Relaxed structures: MoCrBi4

In MoCrBi4, every Bi atom was replaced by As or Sb. Each began in the structure of MoCrBi4, and the atoms and the lattice relaxed within its symmetry.

MoCrSb4 (P2), held on the lattice of MoCrBi4, spin-polarized, relaxed in PBEsol:
{"group": "P2", "cell": {"a": 6.298, "b": 3.357, "c": 7.177, "beta": 90.41}, "sites": [["Cr", "1a", 0, 0.9989, 0], ["Mo", "1d", 0.5, 0.4983, 0.5], ["Sb", "2e", 0.1884, 0.002, 0.3659], ["Sb", "2e", 0.3211, 0.4994, 0.861]]}
